Relaxed structures from a DFT study of Pd on Zr's site in ZrO2 (P42/nmc)

They can include metastable forms and reference structures, such as a clean host or a free molecule. Learned potentials proposed many of the starting structures, and made any amorphous part.

A periodic cell (O96PdZr47, charge +5, atomic moments summing to 0.9 μB), relaxed in r2SCAN:
144
Lattice="0 -7.2017 10.4544 7.2017 -10.8025 0 7.2017 10.8025 0" pbc="T T T"
O 8.069 -6.181 0.205
O 4.467 -2.719 0.234
O 8.041 -2.669 0.217
O 11.768 -2.661 0.239
O 4.423 0.924 0.243
O 8.051 0.89 0.225
O 11.741 0.882 0.215
O 4.422 4.504 0.238
O 8.084 4.459 0.248
O 8.076 7.952 0.2
O 4.57 -6.387 0.254
O 1.052 0.884 0.63
Zr 8.054 -7.907 1.243
Zr 4.474 -4.555 1.227
Zr 0.802 -1.101 1.217
Zr 4.525 -0.898 1.246
Zr 11.702 -4.479 1.255
Zr 8.089 -4.412 1.316
Zr 8.08 -0.892 1.302
Zr 11.68 -0.904 1.308
Zr 11.694 2.646 1.338
Zr 4.535 2.725 1.283
Zr 8.106 2.663 1.298
Zr 8.096 6.198 1.324
O 2.555 -0.458 2.227
O 9.914 -4.481 2.325
O 6.229 -4.437 2.341
O 9.877 -0.988 2.319
O 6.361 -8.316 2.417
O 9.816 -8.312 2.366
O 2.711 -4.508 2.394
O 6.288 -0.909 2.355
O 13.537 -0.711 2.403
O 6.32 2.656 2.353
O 9.881 2.753 2.353
O 6.289 6.31 2.357
O 8.096 -6.326 2.83
O 0.927 -2.609 2.827
O 4.362 -2.521 2.802
O 8.13 0.876 2.835
O 11.558 0.894 2.824
O 4.472 4.42 2.829
O 4.553 -6.387 2.869
O 8.07 -2.741 2.866
O 11.752 -2.63 2.856
O 4.585 0.91 2.865
O 8.089 4.521 2.905
Pd 2.817 0.932 3.599
Zr 6.194 -2.752 3.788
Zr 2.718 -6.343 3.914
Zr 9.926 -6.338 3.945
Zr 9.901 -2.687 3.875
Zr 13.493 -2.679 3.928
Zr 6.275 4.54 3.916
Zr 6.012 -9.912 3.977
Zr 6.307 -6.341 3.958
Zr 2.675 -2.814 3.955
Zr 9.822 0.905 3.963
Zr 6.37 0.954 3.957
O 8.168 -9.868 4.161
O 2.998 -0.678 4.75
O 10.212 -8.296 4.851
O 6.386 -4.499 4.945
O 9.879 -4.497 4.937
O 6.305 -8.116 5.049
O 2.723 -4.544 4.988
O 13.561 -4.458 4.974
O 6.555 -1.078 4.984
O 9.918 -0.887 4.968
O 9.932 2.696 4.989
O 6.332 2.77 4.951
O 6.316 -11.716 5.053
O 4.459 -2.697 5.418
O 4.499 -9.911 5.468
O 8.203 -6.37 5.461
O 4.535 -6.288 5.487
O 11.662 -6.292 5.454
O 1.045 -2.656 5.466
O 8.194 -2.676 5.488
O 11.694 -2.715 5.462
O 8.095 0.937 5.473
O 8.173 -9.932 5.581
O 4.994 0.772 5.587
O 8.13 4.512 5.565
Zr 11.703 -8.172 6.474
Zr 8.054 -4.536 6.531
Zr 11.648 -4.507 6.523
Zr 11.632 -0.942 6.535
Zr 4.442 -8.075 6.565
Zr 8 -8.035 6.643
Zr 0.873 -4.509 6.572
Zr 4.447 -4.504 6.552
Zr 4.491 -0.934 6.572
Zr 8.085 -0.845 6.578
Zr 8.073 2.719 6.579
Zr 7.948 -11.817 6.675
O 9.856 -11.743 7.479
O 9.861 -8.124 7.515
O 2.666 -8.087 7.607
O 2.674 -4.468 7.599
O 6.269 -4.542 7.567
O 9.855 -4.546 7.569
O 13.453 -4.542 7.585
O 6.297 -0.899 7.622
O 9.878 -0.932 7.604
O 6.277 2.705 7.598
O 6.195 -11.761 7.662
O 6.238 -8.08 7.653
O 8.021 -9.939 8.041
O 11.637 -6.344 8.044
O 8.037 -13.497 8.082
O 4.458 -9.903 8.07
O 4.441 -6.288 8.097
O 8.049 -6.327 8.074
O 11.65 -2.76 8.087
O 4.49 -2.698 8.071
O 8.067 -2.745 8.081
O 4.448 0.883 8.085
O 8.086 0.887 8.075
O 0.869 -6.285 8.253
Zr 2.681 -9.952 9.142
Zr 9.846 -9.87 9.094
Zr 9.867 -6.31 9.122
Zr 13.374 -6.322 9.079
Zr 9.855 -2.757 9.125
Zr 2.687 -2.681 9.134
Zr 6.277 -2.709 9.132
Zr 6.267 0.851 9.123
Zr 6.234 -13.511 9.164
Zr 6.219 -9.904 9.169
Zr 2.691 -6.308 9.21
Zr 6.234 -6.288 9.154
O 9.908 -11.645 10.137
O 6.439 -15.368 10.221
O 6.226 -11.701 10.2
O 2.637 -8.169 10.203
O 6.194 -8.088 10.223
O 9.894 -8.101 10.169
O 13.63 -8.09 10.201
O 2.604 -4.453 10.209
O 6.221 -4.496 10.209
O 9.91 -4.541 10.203
O 9.942 -0.978 10.209
O 6.241 -0.947 10.195

A periodic cell (O40PdZr19, charge +5, atomic moments summing to 0.9 μB), relaxed in r2SCAN:
60
Lattice="3.6008 7.2017 -5.2272 3.6008 7.2017 5.2272 7.2017 -3.6008 -5.2272" pbc="T T T"
O 9.809 2.694 -8.04
O 8.006 4.488 -7.669
Zr 6.229 4.46 -6.622
Zr 9.728 4.521 -6.597
O 5.948 6.242 -5.659
O 6.313 2.841 -5.355
O 10.111 2.853 -5.367
O 13.448 10.013 -5.431
O 10.071 6.211 -5.301
O 8.103 4.568 -5.094
O 8.156 1.037 -4.982
O 8.037 7.994 -5.003
O 11.894 8.054 -4.978
Zr 8.082 -0.786 -3.991
Zr 4.305 6.238 -4.046
Zr 8.086 9.821 -3.959
Zr 8.1 2.817 -3.929
Zr 8.353 6.267 -3.921
Zr 11.629 9.94 -3.9
Zr 4.636 2.698 -3.795
Zr 11.693 6.526 -3.621
O 6.322 6.513 -3.338
O 6.25 9.607 -2.881
O 6.309 -0.989 -2.766
O 9.84 2.709 -2.75
O 2.785 2.778 -2.827
O 9.843 9.873 -2.784
O 6.396 2.685 -2.718
O 9.933 6.408 -2.658
O 7.997 11.684 -2.485
O 8.112 0.77 -2.382
O 8.091 4.637 -2.444
O 4.637 4.66 -2.449
O 8.154 8.07 -2.368
O 4.527 0.873 -2.316
O 4.406 7.769 -2.281
O 11.726 8.156 -2.294
Pd 6.274 7.822 -1.941
Zr 6.339 0.782 -1.286
Zr 2.675 0.946 -1.3
Zr 2.819 4.602 -1.307
Zr 6.234 11.891 -1.316
Zr 6.359 4.327 -1.248
Zr 9.916 4.626 -1.246
Zr 9.878 8.214 -1.17
O 6.408 6.395 -0.669
O 6.006 8.996 -0.368
O 2.725 2.777 -0.234
O 6.33 2.554 -0.143
O 9.924 6.372 -0.131
O 4.64 4.498 0.188
O 7.996 4.555 0.214
O 7.713 11.498 0.18
O 0.863 0.964 0.273
O 8.264 8.194 0.333
O 5.08 8.391 0.378
Zr 8.14 6.384 1.304
Zr 4.428 6.182 1.407
O 6.279 6.336 2.2
O 4.464 8.153 2.82

A periodic cell (O40PdZr19, charge +5, atomic moments summing to 0.9 μB), relaxed in r2SCAN:
60
Lattice="3.6008 7.2017 -5.2272 3.6008 7.2017 5.2272 7.2017 -3.6008 -5.2272" pbc="T T T"
O 10.025 2.787 -8.077
O 7.916 4.251 -7.674
Zr 9.692 4.464 -6.589
Zr 6.125 4.453 -6.501
O 6.246 2.664 -5.381
O 10.005 2.764 -5.427
O 10 6.173 -5.36
O 6.3 6.263 -5.382
O 13.427 9.96 -5.434
O 8.073 4.458 -5.083
O 8.179 8.032 -5.101
O 8.074 0.881 -4.985
O 4.442 4.536 -5.044
O 11.767 8.071 -5.005
Zr 8.294 9.921 -4.204
Zr 4.513 2.653 -4.02
Zr 8.204 6.227 -4.009
Zr 11.868 9.89 -3.993
Zr 7.788 -0.917 -3.88
Zr 8.075 2.687 -3.949
Zr 4.725 6.416 -3.85
Zr 11.684 6.398 -3.817
O 2.785 2.894 -2.905
O 6.326 2.606 -2.803
O 9.835 2.685 -2.789
O 6.592 6.854 -2.799
O 6.069 -1.029 -2.732
O 9.864 6.464 -2.727
O 9.782 9.804 -2.698
O 4.451 0.884 -2.489
O 8.101 4.553 -2.498
O 4.73 4.704 -2.486
O 7.996 11.619 -2.523
O 8.123 0.623 -2.384
O 11.787 8.212 -2.387
O 8.571 8.906 -2.401
O 4.54 8.227 -2.213
Zr 2.904 4.661 -1.478
Zr 2.69 0.741 -1.374
Zr 6.277 0.777 -1.327
Zr 6.418 4.373 -1.347
Zr 9.891 4.528 -1.299
Zr 6.273 11.815 -1.297
Zr 10.103 8.039 -1.184
Pd 6.144 7.995 -1.056
O 6.418 9.868 -0.587
O 2.745 2.699 -0.419
O 6.392 2.636 -0.22
O 6.163 6.189 -0.247
O 9.848 6.301 -0.099
O 4.516 4.497 0.076
O 7.892 7.999 0.089
O 0.859 0.912 0.24
O 8.05 4.516 0.172
O 4.976 8.141 0.528
O 2.66 2.651 1.069
Zr 4.416 6.205 1.306
Zr 7.934 6.276 1.278
O 6.218 6.24 2.462
O 4.459 8.177 2.868

A periodic cell (O40PdZr19, charge +6, net moment 2 μB), relaxed in HSE06:
60
Lattice="3.6008 7.2017 -5.2272 3.6008 7.2017 5.2272 7.2017 -3.6008 -5.2272" pbc="T T T"
O 9.791 2.657 -7.987
O 9.95 6.211 -7.93
O 8.061 4.52 -7.651
Zr 6.244 4.377 -6.587
Zr 9.813 4.464 -6.569
O 5.908 6.345 -5.719
O 13.394 10.038 -5.393
O 6.176 2.681 -5.337
O 10.09 2.835 -5.297
O 10.042 6.156 -5.267
O 7.986 4.519 -5.08
O 8.098 7.984 -5.112
O 8.202 1.013 -5.033
O 11.936 7.97 -4.999
Zr 4.266 6.369 -3.987
Zr 8.098 9.799 -3.98
Zr 8.091 -0.756 -3.948
Zr 8.128 2.775 -3.904
Zr 8.328 6.25 -3.91
Zr 11.666 9.884 -3.918
Zr 4.648 2.885 -3.73
Zr 11.703 6.401 -3.666
O 6.301 6.641 -3.557
O 6.26 9.643 -2.903
O 2.788 2.771 -2.804
O 9.886 9.941 -2.768
O 6.415 2.725 -2.713
O 9.847 2.738 -2.709
O 9.959 6.354 -2.651
O 8.216 8.079 -2.454
O 8.121 0.84 -2.408
O 4.626 0.896 -2.449
O 4.631 4.612 -2.41
O 8.085 4.65 -2.422
O 11.723 8.117 -2.365
O 8.006 11.703 -2.433
O 4.411 7.783 -2.266
Pd 6.315 7.859 -2.045
Zr 2.803 1.032 -1.415
Zr 6.362 0.728 -1.258
Zr 2.822 4.605 -1.258
Zr 9.984 8.193 -1.318
Zr 6.248 11.941 -1.296
Zr 6.379 4.242 -1.241
Zr 9.889 4.697 -1.2
O 6.406 6.365 -0.907
O 2.8 2.761 -0.232
O 6.314 8.771 -0.249
O 6.376 2.499 -0.12
O 9.676 6.571 -0.067
O 4.692 4.532 0.22
O 7.956 4.566 0.238
O 7.785 11.606 0.203
O 0.643 1.077 0.312
O 5.197 8.286 0.43
O 7.493 8.362 0.374
Zr 4.436 6.2 1.49
Zr 8.165 6.248 1.47
O 6.295 6.316 2.312
O 4.478 8.151 2.888

A periodic cell (O40PdZr19, charge +5, net moment 1 μB), relaxed in HSE06:
60
Lattice="3.6008 7.2017 -5.2272 3.6008 7.2017 5.2272 7.2017 -3.6008 -5.2272" pbc="T T T"
O 9.828 2.708 -8.042
O 9.969 6.176 -7.964
O 8.013 4.545 -7.654
Zr 6.19 4.467 -6.581
Zr 9.739 4.498 -6.577
O 5.862 6.274 -5.751
O 13.442 10.026 -5.455
O 10.116 2.843 -5.37
O 6.185 2.715 -5.336
O 10.028 6.18 -5.293
O 8.034 4.522 -5.082
O 8.096 7.991 -5.059
O 8.209 1.037 -5.048
O 11.938 7.985 -5.005
Zr 4.353 6.334 -4.058
Zr 8.12 -0.733 -3.972
Zr 8.069 9.8 -3.954
Zr 8.117 2.787 -3.903
Zr 8.301 6.259 -3.903
Zr 11.679 9.881 -3.928
Zr 4.639 2.887 -3.708
Zr 11.702 6.426 -3.657
O 6.326 6.621 -3.399
O 6.234 9.623 -2.867
O 9.873 2.707 -2.776
O 2.783 2.803 -2.789
O 9.879 9.895 -2.803
O 6.408 2.739 -2.716
O 9.943 6.402 -2.668
O 8.003 11.679 -2.481
O 4.601 0.86 -2.395
O 8.104 0.856 -2.422
O 4.637 4.62 -2.429
O 8.13 4.607 -2.43
O 8.168 8.086 -2.37
O 11.741 8.149 -2.366
O 4.46 7.725 -2.203
Pd 6.303 7.792 -1.916
Zr 2.729 0.912 -1.357
Zr 6.342 0.753 -1.259
Zr 2.832 4.581 -1.289
Zr 9.992 8.242 -1.318
Zr 6.253 11.934 -1.338
Zr 6.396 4.311 -1.241
Zr 9.894 4.702 -1.197
O 6.487 6.334 -0.779
O 2.746 2.734 -0.227
O 6.303 8.793 -0.177
O 6.38 2.529 -0.147
O 9.708 6.58 -0.088
O 4.634 4.481 0.196
O 8.027 4.529 0.242
O 7.767 11.577 0.186
O 0.684 1.063 0.332
O 7.503 8.38 0.434
O 5.165 8.309 0.485
Zr 4.45 6.188 1.389
Zr 8.148 6.263 1.403
O 6.285 6.325 2.191
O 4.458 8.187 2.909

A periodic cell (O40PdZr19, charge +4, net moment 2 μB), relaxed in HSE06:
60
Lattice="3.6008 7.2017 -5.2272 3.6008 7.2017 5.2272 7.2017 -3.6008 -5.2272" pbc="T T T"
O 9.946 2.925 -8.086
O 7.982 4.52 -7.705
Zr 6.172 4.524 -6.67
Zr 9.618 4.539 -6.514
O 6.189 6.286 -5.664
O 6.292 2.804 -5.546
O 13.574 9.981 -5.503
O 9.91 2.733 -5.433
O 9.837 6.362 -5.427
O 8.038 1.047 -5.061
O 4.392 4.414 -5.097
O 8.079 4.575 -5.074
O 8.003 8.168 -5.063
O 11.875 8.066 -4.999
O 4.755 8.15 -4.666
Zr 4.52 2.567 -4.059
Zr 4.399 6.158 -4.077
Zr 8.055 -0.661 -4.005
Zr 7.988 2.804 -4.011
Zr 8.118 6.411 -4
Zr 8.12 9.916 -3.993
Zr 11.72 9.945 -3.951
Zr 11.718 6.404 -3.805
O 6.135 6.896 -3.152
O 2.759 2.691 -2.901
O 9.888 6.402 -2.859
O 6.219 9.768 -2.861
O 9.899 9.906 -2.935
O 6.367 -1.082 -2.839
O 6.27 2.739 -2.844
O 9.704 2.832 -2.844
O 4.553 4.682 -2.472
O 7.911 4.771 -2.495
O 7.945 11.714 -2.494
O 4.491 0.786 -2.401
O 8.071 0.85 -2.427
O 8.156 8.201 -2.435
O 11.798 8.167 -2.427
Pd 6.379 8.192 -1.694
Zr 6.274 0.838 -1.371
Zr 9.719 4.53 -1.449
Zr 2.783 4.613 -1.366
Zr 2.707 0.992 -1.326
Zr 6.252 4.336 -1.323
Zr 9.966 8.132 -1.313
Zr 6.243 11.59 -1.259
O 4.537 8.184 -1.06
O 6.635 6.566 -0.618
O 6.526 9.685 -0.364
O 6.335 2.602 -0.26
O 2.721 2.87 -0.275
O 10.199 6.156 -0.296
O 8.034 4.524 0.115
O 4.682 4.607 0.158
O 8.588 7.997 0.323
O 4.535 8.12 0.353
Zr 8.117 6.273 1.31
Zr 4.288 6.25 1.415
O 6.227 6.28 2.078
O 4.452 8.103 2.916

A periodic cell (O40PdZr19, charge +3, net moment 1 μB), relaxed in HSE06:
60
Lattice="3.6008 7.2017 -5.2272 3.6008 7.2017 5.2272 7.2017 -3.6008 -5.2272" pbc="T T T"
O 9.94 2.943 -8.133
O 7.956 4.513 -7.725
Zr 6.168 4.542 -6.654
Zr 9.606 4.576 -6.546
O 6.312 2.803 -5.568
O 6.17 6.297 -5.613
O 13.625 9.959 -5.559
O 9.887 2.745 -5.498
O 9.81 6.405 -5.476
O 8.041 1.045 -5.052
O 4.399 4.393 -5.083
O 8.077 4.602 -5.091
O 7.999 8.178 -5.053
O 11.884 8.088 -4.998
O 4.718 8.154 -4.646
Zr 4.414 6.138 -4.061
Zr 8.039 -0.654 -3.986
Zr 4.55 2.561 -4.039
Zr 8.016 2.825 -4.019
Zr 8.128 6.419 -3.979
Zr 8.093 9.905 -3.967
Zr 11.706 9.952 -3.958
Zr 11.757 6.424 -3.807
O 6.162 6.787 -3.08
O 6.338 -1.069 -2.879
O 2.781 2.724 -2.892
O 6.285 2.733 -2.884
O 9.784 2.848 -2.925
O 9.91 6.406 -2.891
O 6.211 9.735 -2.852
O 9.888 9.868 -2.948
O 7.963 4.711 -2.517
O 7.958 11.696 -2.485
O 4.481 0.824 -2.412
O 8.092 0.863 -2.412
O 4.555 4.69 -2.444
O 8.15 8.143 -2.399
O 11.799 8.166 -2.423
Pd 6.37 8.127 -1.644
Zr 9.76 4.505 -1.475
Zr 6.271 0.91 -1.382
Zr 2.78 4.596 -1.354
Zr 2.71 0.982 -1.331
Zr 6.288 4.515 -1.291
Zr 9.966 8.124 -1.317
Zr 6.263 11.544 -1.261
O 4.517 8.169 -1.049
O 6.52 6.481 -0.477
O 6.336 2.675 -0.29
O 2.688 2.843 -0.274
O 10.228 6.146 -0.329
O 6.493 9.66 -0.322
O 8.092 4.506 0.118
O 4.603 4.555 0.181
O 8.6 7.996 0.323
O 4.431 8.158 0.355
Zr 8.034 6.282 1.237
Zr 4.367 6.253 1.327
O 6.217 6.282 2.198
O 4.484 8.155 2.912

A periodic cell (O40PdZr19, charge +2), relaxed in HSE06:
60
Lattice="3.6008 7.2017 -5.2272 3.6008 7.2017 5.2272 7.2017 -3.6008 -5.2272" pbc="T T T"
O 9.977 2.972 -8.139
O 7.954 4.498 -7.68
Zr 6.164 4.531 -6.657
Zr 9.603 4.569 -6.528
O 6.343 2.819 -5.568
O 6.215 6.279 -5.582
O 9.879 2.723 -5.496
O 9.813 6.404 -5.503
O 13.523 9.906 -5.542
O 4.409 4.451 -5.094
O 8.041 0.996 -5.049
O 8.121 4.578 -5.02
O 11.826 8.089 -5.022
O 7.998 8.159 -5.006
Zr 8.02 -0.78 -4.079
Zr 4.46 6.229 -4.092
Zr 4.538 2.651 -4.014
Zr 8.058 2.768 -3.987
Zr 8.094 9.91 -3.977
Zr 11.722 9.963 -3.965
Zr 8.151 6.395 -3.944
Zr 11.745 6.435 -3.841
O 6.218 6.626 -2.956
O 9.883 9.875 -2.968
O 6.35 -1.116 -2.916
O 2.762 2.733 -2.913
O 6.304 2.753 -2.903
O 9.826 2.76 -2.892
O 9.936 6.451 -2.916
O 6.191 9.685 -2.901
O 4.549 4.648 -2.455
O 7.967 11.66 -2.49
O 4.485 0.821 -2.365
O 8.075 0.848 -2.436
O 8.07 4.668 -2.437
O 8.147 8.149 -2.374
O 11.813 8.202 -2.431
Pd 6.37 8.124 -1.635
Zr 6.284 0.939 -1.372
Zr 9.86 4.498 -1.36
Zr 2.789 4.589 -1.376
Zr 2.673 0.953 -1.292
Zr 6.32 4.584 -1.326
Zr 9.953 8.153 -1.31
Zr 6.228 11.593 -1.308
O 4.515 8.145 -1.065
O 10.041 6.271 -0.361
O 6.516 6.514 -0.416
O 6.471 9.706 -0.365
O 6.334 2.706 -0.317
O 2.697 2.825 -0.3
O 8.088 4.533 0.178
O 4.608 4.566 0.173
O 4.418 8.153 0.342
O 0.98 0.923 0.359
O 8.542 8.094 0.357
Zr 8.062 6.34 1.243
Zr 4.392 6.248 1.325
O 6.218 6.279 2.231
O 4.48 8.157 2.862

A periodic cell (O40PdZr19, charge +1, net moment 1 μB), relaxed in HSE06:
60
Lattice="3.6008 7.2017 -5.2272 3.6008 7.2017 5.2272 7.2017 -3.6008 -5.2272" pbc="T T T"
O 9.953 2.81 -8.109
O 8.098 4.489 -7.567
Zr 9.982 4.473 -6.566
Zr 6.325 4.485 -6.507
O 6.31 6.312 -5.556
O 6.213 2.679 -5.487
O 10.006 2.709 -5.488
O 13.469 9.928 -5.506
O 9.983 6.226 -5.442
O 8.097 0.924 -4.985
O 4.453 4.525 -4.999
O 8.119 4.458 -4.986
O 8.146 8.066 -4.877
O 11.745 8.087 -4.937
Zr 8.171 -0.856 -3.917
Zr 8.114 2.692 -3.894
Zr 4.495 2.77 -3.928
Zr 8.063 6.232 -3.928
Zr 4.534 6.299 -3.935
Zr 11.651 6.341 -3.862
Zr 8.097 9.896 -3.94
Zr 11.715 9.899 -3.93
O 6.301 5.935 -3.03
O 6.332 10.261 -3.028
O 2.691 2.614 -2.939
O 9.93 2.602 -2.906
O 6.298 2.789 -2.905
O 9.875 9.78 -2.878
O 6.387 -1.055 -2.842
O 9.838 6.453 -2.842
O 4.428 4.418 -2.372
O 8.202 11.778 -2.373
O 4.591 0.85 -2.306
O 8.037 0.951 -2.341
O 8.193 4.44 -2.346
O 11.737 8.103 -2.339
O 4.794 8.094 -2.209
O 7.829 8.107 -2.185
Zr 2.714 0.895 -1.392
Zr 6.305 4.434 -1.42
Zr 6.326 11.76 -1.42
Zr 2.709 4.5 -1.277
Zr 9.876 8.116 -1.33
Zr 6.329 0.853 -1.209
Zr 9.899 4.537 -1.212
Pd 6.321 8.098 -0.933
O 6.256 6.272 -0.365
O 6.348 9.922 -0.36
O 2.714 2.675 -0.326
O 6.349 2.666 -0.277
O 9.838 6.361 -0.214
O 4.562 4.465 0.228
O 0.875 0.922 0.34
O 8.069 4.509 0.286
O 4.71 8.109 0.316
O 7.903 8.084 0.33
Zr 4.53 6.223 1.295
Zr 8.178 6.25 1.37
O 6.331 6.382 2.286
O 4.435 8.144 2.917

A periodic cell (O40PdZr19), relaxed in HSE06:
60
Lattice="3.6008 7.2017 -5.2272 3.6008 7.2017 5.2272 7.2017 -3.6008 -5.2272" pbc="T T T"
O 9.945 2.796 -8.119
O 8.108 4.497 -7.556
Zr 10.013 4.481 -6.59
Zr 6.335 4.498 -6.497
O 6.317 6.333 -5.553
O 6.209 2.668 -5.508
O 10.007 2.718 -5.511
O 10 6.226 -5.467
O 13.484 9.917 -5.512
O 8.123 0.922 -4.967
O 8.088 4.463 -4.963
O 4.507 4.551 -4.983
O 8.162 8.06 -4.879
O 11.71 8.105 -4.926
Zr 8.172 -0.859 -3.904
Zr 8.115 2.692 -3.893
Zr 4.49 2.791 -3.945
Zr 8.061 6.241 -3.905
Zr 4.54 6.32 -3.918
Zr 11.674 6.348 -3.882
Zr 8.094 9.867 -3.91
Zr 11.72 9.898 -3.921
O 6.301 5.953 -3.028
O 6.329 10.245 -3.027
O 6.372 -1.025 -2.863
O 2.695 2.632 -2.937
O 9.938 2.632 -2.929
O 6.291 2.76 -2.927
O 9.86 6.418 -2.865
O 9.891 9.805 -2.885
O 4.424 4.421 -2.363
O 8.207 11.773 -2.363
O 4.575 0.849 -2.298
O 8.047 0.955 -2.328
O 8.185 4.44 -2.331
O 11.727 8.1 -2.331
O 4.748 8.095 -2.211
O 7.886 8.11 -2.197
Zr 2.712 0.893 -1.395
Zr 6.296 4.445 -1.404
Zr 9.835 8.11 -1.359
Zr 6.338 11.747 -1.406
Zr 2.698 4.484 -1.267
Zr 6.323 0.866 -1.226
Zr 9.908 4.525 -1.228
Pd 6.311 8.098 -0.881
O 6.257 6.194 -0.388
O 6.35 9.999 -0.383
O 2.698 2.653 -0.324
O 6.331 2.674 -0.281
O 9.819 6.364 -0.24
O 4.505 4.437 0.246
O 0.856 0.928 0.343
O 8.105 4.489 0.299
O 4.726 8.101 0.338
O 7.877 8.09 0.355
Zr 4.538 6.196 1.278
Zr 8.16 6.244 1.351
O 6.331 6.361 2.287
O 4.453 8.143 2.925

A periodic cell (O40PdZr19, charge -1, net moment 1 μB), relaxed in HSE06:
60
Lattice="3.6008 7.2017 -5.2272 3.6008 7.2017 5.2272 7.2017 -3.6008 -5.2272" pbc="T T T"
O 9.942 2.767 -8.098
O 8.14 4.53 -7.535
Zr 6.365 4.49 -6.499
Zr 10.044 4.497 -6.533
O 6.318 6.331 -5.56
O 6.237 2.663 -5.524
O 9.918 2.69 -5.509
O 9.913 6.298 -5.493
O 13.493 9.897 -5.493
O 4.525 4.528 -4.964
O 8.112 8.091 -4.981
O 8.137 0.905 -4.93
O 8.077 4.477 -4.933
O 11.666 8.116 -4.907
Zr 8.194 -0.876 -3.89
Zr 8.138 2.698 -3.892
Zr 4.493 2.752 -3.95
Zr 4.539 6.311 -3.901
Zr 8.083 6.304 -3.917
Zr 11.682 6.324 -3.897
Zr 8.127 9.852 -3.913
Zr 11.745 9.91 -3.912
O 6.316 5.977 -3.029
O 6.361 10.211 -3.008
O 6.383 -0.985 -2.869
O 2.695 2.61 -2.946
O 9.941 2.648 -2.909
O 6.295 2.737 -2.933
O 9.888 6.317 -2.875
O 9.931 9.895 -2.89
O 4.582 0.874 -2.355
O 8.06 8.101 -2.402
O 8.082 0.953 -2.31
O 4.427 4.412 -2.349
O 8.168 4.414 -2.298
O 11.71 8.089 -2.32
O 8.213 11.798 -2.332
O 4.704 8.092 -2.208
Zr 2.748 0.883 -1.395
Zr 6.291 4.466 -1.4
Zr 9.818 8.094 -1.381
Zr 6.364 11.735 -1.385
Zr 6.332 0.901 -1.268
Zr 2.682 4.481 -1.252
Zr 9.921 4.507 -1.247
Pd 6.308 8.09 -0.884
O 6.186 6.186 -0.371
O 2.665 2.645 -0.323
O 6.305 2.697 -0.283
O 9.841 6.346 -0.264
O 6.299 10.007 -0.339
O 4.455 4.444 0.269
O 8.124 4.498 0.313
O 7.973 8.082 0.284
O 0.843 0.912 0.377
O 4.406 8.1 0.389
Zr 4.541 6.222 1.292
Zr 8.19 6.262 1.345
O 6.355 6.381 2.26
O 4.49 8.101 2.975

A periodic cell (O40PdZr19, charge -2), relaxed in HSE06:
60
Lattice="3.6008 7.2017 -5.2272 3.6008 7.2017 5.2272 7.2017 -3.6008 -5.2272" pbc="T T T"
O 9.837 2.43 -8.198
O 8.123 4.483 -7.551
Zr 6.302 4.519 -6.477
Zr 9.825 4.589 -6.48
O 9.877 2.756 -5.562
O 6.414 2.701 -5.543
O 6.357 6.35 -5.487
O 9.854 6.374 -5.502
O 13.586 9.861 -5.531
O 8.087 8.162 -5.025
O 8.194 0.915 -4.907
O 4.703 4.498 -4.899
O 8.107 4.542 -4.917
O 11.651 8.117 -4.943
Zr 8.036 -0.892 -4.012
Zr 4.478 2.682 -3.897
Zr 8.111 2.733 -3.91
Zr 4.505 6.282 -3.893
Zr 8.044 6.409 -3.91
Zr 8.096 9.867 -3.894
Zr 11.68 9.918 -3.925
Zr 11.649 6.368 -3.84
O 6.304 -0.845 -2.895
O 6.303 2.631 -2.92
O 2.663 2.69 -2.863
O 9.944 2.71 -2.937
O 6.306 6.078 -2.933
O 9.858 6.128 -2.913
O 6.233 9.883 -2.896
O 9.903 9.989 -2.901
O 8.22 8.094 -2.528
O 4.278 7.862 -2.437
O 4.47 0.924 -2.347
O 8.112 0.971 -2.313
O 4.478 4.414 -2.273
O 8.098 4.359 -2.264
O 11.598 7.998 -2.31
O 8.106 11.704 -2.303
Zr 2.685 0.925 -1.302
Zr 6.29 0.973 -1.342
Zr 2.649 4.521 -1.29
Zr 9.915 4.478 -1.332
Zr 6.282 4.586 -1.313
Zr 9.77 8.12 -1.308
Pd 5.53 8.844 -1.308
Zr 6.302 11.748 -1.337
O 2.646 2.687 -0.273
O 6.297 2.756 -0.269
O 10.01 6.296 -0.328
O 6.508 10.078 -0.166
O 6.321 6.136 -0.076
O 0.917 0.876 0.253
O 4.35 4.492 0.33
O 8.29 4.492 0.318
O 8.319 8.089 0.341
O 4.505 8.165 0.287
Zr 4.585 6.289 1.283
Zr 8.048 6.324 1.282
O 6.316 6.288 2.416
O 4.522 8.074 2.871

A periodic cell (O40PdZr19, charge -3, net moment 1 μB), relaxed in HSE06:
60
Lattice="3.6008 7.2017 -5.2272 3.6008 7.2017 5.2272 7.2017 -3.6008 -5.2272" pbc="T T T"
O 9.836 2.23 -8.321
O 8.185 4.446 -7.555
Zr 6.359 4.519 -6.467
Zr 9.869 4.623 -6.419
O 9.706 2.724 -5.665
O 6.518 2.681 -5.599
O 13.662 9.851 -5.585
O 6.373 6.361 -5.471
O 9.838 6.428 -5.471
O 11.605 8.144 -4.974
O 8.079 8.185 -5.008
O 8.155 0.856 -4.914
O 4.813 4.462 -4.873
O 8.105 4.576 -4.897
Zr 8.071 -0.903 -3.958
Zr 8.107 2.714 -3.954
Zr 4.43 2.703 -3.852
Zr 4.498 6.279 -3.935
Zr 8.042 6.435 -3.899
Zr 11.639 6.374 -3.9
Zr 8.098 9.925 -3.932
Zr 11.668 9.919 -3.915
O 6.301 2.615 -2.958
O 9.935 2.703 -2.997
O 6.289 10.066 -2.965
O 6.323 -0.805 -2.861
O 6.295 6.088 -2.916
O 9.856 6.115 -2.898
O 9.897 10.023 -2.92
O 2.611 2.646 -2.84
O 4.147 7.779 -2.494
O 8.214 8.11 -2.516
O 4.473 0.952 -2.334
O 8.11 1.005 -2.32
O 8.081 4.339 -2.251
O 4.477 4.353 -2.253
O 11.558 7.975 -2.334
O 8.147 11.764 -2.274
Zr 6.298 1.012 -1.354
Zr 6.299 11.701 -1.364
Zr 2.696 0.936 -1.278
Zr 2.612 4.511 -1.322
Zr 9.896 4.462 -1.35
Zr 6.269 4.623 -1.302
Zr 9.767 8.093 -1.293
Pd 5.578 8.736 -1.318
O 2.689 2.704 -0.283
O 6.279 2.79 -0.285
O 9.954 6.268 -0.298
O 6.352 6.178 -0.059
O 6.456 10.155 -0.069
O 0.972 0.905 0.272
O 8.298 4.474 0.32
O 4.37 4.557 0.322
O 4.293 8.104 0.399
O 8.33 8.121 0.353
Zr 8.109 6.328 1.271
Zr 4.632 6.299 1.373
O 6.393 6.279 2.438
O 4.531 7.998 2.929
